Crystal record: Ba4Cu3Au (P-6m2)

This crystal was modelled from BaCu (P63/mmc) by replacing 25% of the Cu by Au in an ordered pattern.

How was it computed?
The DFT code relaxed the cell in r2SCAN, with the DFT code's soft PAW datasets, plane waves to 500 eV, Gaussian smearing of 0.1 eV. A copy was also relaxed with the hybrid HSE06, PBEsol and the machine-learned potential PET-OMAD-S.

Computing times, on virtual CPUs of a shared AMD EPYC server
Method | k-points | One run
r2SCAN | 10×10×3 | 92 s on 1 CPU
PBEsol | 10×10×3 | 63 s on 1 CPU
r2SCAN+SOC | 10×10×3 | 2 min on 6 CPUs
HSE06 | 8×8×3 | 72 s on 8 CPUs
PET-OMAD-S | n/a | under 1 s on 1 CPU
One run is the wall time to compute the 8-atom cell from scratch, at fixed geometry with those k-points, plus any analysis of its bands, orbitals and charges, which differs between methods.

HSE06 tends to make a metal's bands too wide and its moments too large, so a GGA is often nearer to measurement. The density of states is a broadened average over interpolated bands, and can be 20% or more from the value at the Fermi level itself.

What does the calculation predict?
Property | r2SCAN | HSE06 | PBEsol | PET-OMAD-S
Formation energy (eV/atom) | −0.219 | −0.233 | −0.190 | −0.127
Volume per atom (Å³) | 37.20 | 38.33 | 34.89 | 36.36
Bulk modulus (GPa) | n/a | 17 | 19 | n/a
Density of states within 0.4 eV of E_F (states/eV per atom) | 0.75 | 0.62 | 0.76 | n/a
Shear modulus (GPa) | n/a | 8 | 8 | n/a
Debye temperature from elasticity (K) | n/a | 123 | 125 | n/a

It has no band gap in r2SCAN, and the states at the Fermi level are mainly Ba s and Ba d. It has none in HSE06 either.

What is known of its stability?
At 0 K, r2SCAN finds no imaginary vibration at the zone centre, though PET-OMAD-S finds a vibration that is very soft or unstable. Its r2SCAN energy of mixing from BaCu and BaAu in the P63/mmc structure is −18 meV/atom.

Where are the atoms?
The crystal is hexagonal (P-6m2). Its primitive cell in extended XYZ format, in Å:
8
Lattice="4.55 0 0 -2.275 3.9404 0 0 0 16.5969" pbc="T T T"
Au 0 0 4.149
Cu 0 0 12.448
Cu 0 2.627 4.149
Cu 2.275 1.313 12.448
Ba 0 2.627 10.422
Ba 2.275 1.313 6.243
Ba 2.275 1.313 2.056
Ba 0 2.627 14.474